Relaxed structures: Zn4Se3Te

In Zn4Se3Te, a fraction x of the Zn atoms was replaced by Mg. Every composition used one cell of 16 atoms with 8 of these sites, and the atoms and the lattice relaxed.

Zn4Se3Te (P1), relaxed in LDA (VASP):
16
Lattice="-4.2037 -2.0079 -6.162 -7.4593 2.0081 -0.0296 3.2556 4.0162 -6.1325" pbc="T T T"
Zn -1.998 2.01 -10.323
Zn -6.034 2.008 -9.78
Se -5.894 4.016 -8.383
Te -2.387 2.008 -7.797
Zn -3.81 0 -7.161
Zn -3.81 4.016 -7.161
Zn -7.578 -0.001 -6.625
Zn -0.119 2.007 -6.596
Se -7.432 2.007 -5.257
Se 0.027 4.015 -5.227
Se -4.008 0.001 -4.758
Se -4.008 4.017 -4.758
Zn -5.253 2.01 -4.19
Zn -1.831 0 -3.618
Se -1.69 2.008 -2.221
Te -5.643 2.008 -1.665

Mg4Se3Te (Cm), relaxed in LDA (VASP):
{"group": "Cm", "cell": {"a": 15.596, "b": 4.267, "c": 7.371, "beta": 118.05}, "sites": [["Mg", "2a", 0.0101, 0.5, 0.8586], ["Mg", "2a", 0.2387, 0.5, 0.4077], ["Mg", "2a", 0.2497, 0, 0.9118], ["Mg", "2a", 0.4989, 0.5, 0.3186], ["Se", "2a", 0.1844, 0, 0.5178], ["Se", "2a", 0.1951, 0.5, 0.026], ["Se", "2a", 0.4379, 0, 0.1039], ["Te", "2a", 0.4371, 0.5, 0.6072]]}
